ZrAuCd4 (P6/mmm)

ZrAuCd4 was derived from ZrAuZn4 (P6/mmm) by replacing Zn by Cd.

Structure relaxed by r2SCAN in our DFT code. Relaxed separately: PBEsol (our DFT code), the machine-learned potential PET-OMAD-S and SCAN+rVV10 (VASP).

Computing times, on virtual CPUs of a shared Intel Xeon server
Method | k-points | One run
r2SCAN (our DFT code) | 10×10×6 | 2.7 min on 1 CPU
PBEsol (our DFT code) | 10×10×6 | 88 s on 1 CPU
r2SCAN+SOC (our DFT code) | 10×10×6 | 3.7 min on 2 CPUs
SCAN+rVV10 (VASP) | 10×10×6 | not given
HSE06 (our DFT code) | 8×8×5 | 91 s on 6 CPUs
PET-OMAD-S | n/a | under 1 s on 1 CPU
One run is the wall time to compute the 6-atom cell from scratch, at fixed geometry with those k-points, plus any analysis of its bands, orbitals and charges, which differs between methods.

A machine-learned potential finds that this structure, once disturbed, distorts and gains at least 29 meV per atom. SCAN+rVV10 is the meta-GGA SCAN with nonlocal correlation for dispersion forces. The density of states is a broadened average over interpolated bands, and can be 20% or more from the value at the Fermi level itself.

The crystal is hexagonal (P6/mmm). Its primitive cell in POSCAR format:
ZrAuCd4
1.0
0 -4.1423 2.3915
0 4.1423 2.3915
-6.1646 0 0
Cd Zr Au
4 1 1
Direct
0.3333 0.6667 0.2503
0.6667 0.3333 0.7497
0.6667 0.3333 0.2503
0.3333 0.6667 0.7497
0 0 0
0 0 0.5

Property | r2SCAN | PBEsol | PET-OMAD-S | SCAN+rVV10
Formation energy (eV/atom) | −0.110 | −0.114 | −0.129 | −0.148
Volume per atom (Å³) | 20.36 | 19.74 | 19.68 | 19.76
Density of states at E_F (states/eV per atom) | 0.47 | 0.49 | n/a | 0.44
Highest phonon at Γ (cm⁻¹) | 168 | 173 | 174 | n/a

It has no band gap in r2SCAN. It has none in HSE06 either.

At 0 K, r2SCAN finds a vibration that is very soft or unstable.